Relaxed structures: GeSb2Te4

One point defect at a time was put into a sheet of GeSb2Te4: Ge vacancy; Te vacancy (next to 6 Sb); Ge-on-Te antisite (next to 3 Sb). The perfect cell has 28 atoms. Its lattice was held, and the atoms relaxed.

A neutral Ge vacancy in a sheet of GeSb2Te4, 28-atom cell, spin-polarized, relaxed in r2SCAN (VASP):
27
Lattice="8.4859 0 0 -4.243 7.349 0 0 0 24.0113" pbc="T T F"
Te 0 0.01 6.456
Te 4.243 0 6.467
Te -2.113 3.669 6.456
Te 2.113 3.669 6.456
Sb 4.243 4.899 8.136
Sb 2.132 1.219 8.193
Sb 6.354 1.219 8.193
Sb 0 4.912 8.193
Te 0 2.45 10.212
Te 4.243 2.45 10.173
Te -2.122 6.124 10.173
Te 2.122 6.124 10.173
Sb 0 0.015 12.234
Sb 4.243 0 12.156
Sb -2.109 3.667 12.234
Sb 2.109 3.667 12.234
Te 2.118 1.227 13.928
Te 6.368 1.227 13.928
Te 0 4.895 13.928
Te 4.243 4.899 14.008
Ge 4.243 2.625 16.393
Ge -2.273 6.037 16.393
Ge 2.273 6.037 16.393
Te 4.243 0 17.465
Te 0 0.11 17.488
Te -2.026 3.619 17.488
Te 2.026 3.619 17.488

A neutral Te vacancy (next to 6 Sb) in a sheet of GeSb2Te4, 28-atom cell, relaxed in r2SCAN (VASP):
27
Lattice="8.4859 0 0 -4.243 7.349 0 0 0 24.0113" pbc="T T F"
Te 8.478 0.01 6.49
Te 2.107 3.673 6.489
Te 6.354 3.678 6.483
Te 4.225 0.003 6.826
Sb 4.233 4.906 8.184
Sb 1.949 1.325 8.317
Sb 6.484 1.301 8.278
Sb -0.006 4.736 8.284
Te 4.225 2.466 10.226
Te -2.146 6.127 10.225
Te 2.119 6.122 10.222
Sb 4.232 0.007 12.131
Sb -0.008 0.114 12.214
Sb -2.041 3.627 12.238
Sb 2.002 3.613 12.21
Te 4.225 4.902 13.807
Te 2.118 1.222 13.958
Te 6.342 1.222 13.963
Te -0.011 4.916 13.963
Ge 4.228 2.445 16.171
Ge -0.016 2.457 16.176
Ge -2.13 6.132 16.167
Ge 2.095 6.135 16.174
Te 4.227 7.338 17.548
Te 4.225 0.005 17.568
Te 2.119 3.688 17.551
Te 6.334 3.688 17.55

A neutral Ge-on-Te antisite (next to 3 Sb) in a sheet of GeSb2Te4, 28-atom cell, relaxed in r2SCAN (VASP):
28
Lattice="8.4859 0 0 -4.243 7.349 0 0 0 24.0113" pbc="T T F"
Ge 0 0 6.423
Te -2.087 3.694 6.482
Te 2.087 3.694 6.482
Te 0 7.309 6.482
Sb 2.008 1.159 7.967
Sb 6.478 1.159 7.967
Sb 4.243 5.03 7.967
Sb 0 4.899 8.39
Te 0 2.435 10.242
Te -2.135 6.132 10.242
Te 2.135 6.132 10.242
Te 4.243 2.45 10.275
Sb 4.243 0.007 12.127
Sb 2.127 3.671 12.127
Sb 6.359 3.671 12.127
Sb 0 0 12.457
Te 2.143 1.237 14.018
Te 6.343 1.237 14.018
Te 0 4.899 13.994
Te 4.243 4.874 14.018
Ge 0 2.454 16.17
Ge -2.118 6.122 16.17
Ge 2.118 6.122 16.17
Ge 4.243 2.45 16.267
Te 0 0 17.575
Te -2.104 3.684 17.602
Te 2.104 3.684 17.602
Te 0 7.329 17.602

A neutral Ge-on-Te antisite (next to 3 Sb) in a sheet of GeSb2Te4, 28-atom cell, relaxed in PBEsol (GPAW):
28
Lattice="8.3619 0 0 -4.1809 7.2416 0 0 0 24.0113" pbc="T T F"
Ge 0 0 6.506
Te -2.063 3.637 6.579
Te 2.063 3.637 6.579
Te 0 7.21 6.579
Sb 1.962 1.133 8.105
Sb 6.4 1.133 8.105
Sb 4.181 4.976 8.105
Sb 0 4.828 8.378
Te 0 2.387 10.293
Te 4.181 2.414 10.286
Te -2.114 6.048 10.293
Te 2.114 6.048 10.293
Sb 4.181 0.026 12.165
Sb 2.113 3.608 12.165
Sb 6.249 3.608 12.165
Sb 0 0 12.394
Te 0 4.828 14.018
Te 2.112 1.219 14.051
Te 6.25 1.219 14.051
Te 4.181 4.803 14.051
Ge 0 2.418 16.022
Ge -2.087 6.033 16.022
Ge 2.087 6.033 16.022
Ge 4.181 2.414 16.127
Te 0 0 17.443
Te -2.072 3.632 17.469
Te 2.072 3.632 17.469
Te 0 7.22 17.469
